Relaxed structures: RuCuAl4

In RuCuAl4, every Ru atom was replaced by Co, Rh or Ir. Each began in the structure of RuCuAl4, and the atoms and the lattice relaxed within its symmetry.

CoCuAl4 (P4/mmm), unstable to distortion according to a learned potential, relaxed in PBE (VASP):
{"group": "P4/mmm", "cell": {"a": 4.171, "c": 5.398}, "sites": [["Al", "4i", 0, 0.5, 0.2589], ["Co", "1b", 0, 0, 0.5], ["Cu", "1a", 0, 0, 0]]}

RhCuAl4 (P4/mmm), unstable to distortion according to a learned potential, relaxed in PBE (VASP):
{"group": "P4/mmm", "cell": {"a": 4.288, "c": 5.487}, "sites": [["Al", "4i", 0, 0.5, 0.2503], ["Cu", "1a", 0, 0, 0], ["Rh", "1b", 0, 0, 0.5]]}

IrCuAl4 (P4/mmm), unstable to distortion according to a learned potential, relaxed in PBE (VASP):
{"group": "P4/mmm", "cell": {"a": 4.34, "c": 5.433}, "sites": [["Al", "4i", 0, 0.5, 0.2499], ["Cu", "1a", 0, 0, 0], ["Ir", "1b", 0, 0, 0.5]]}
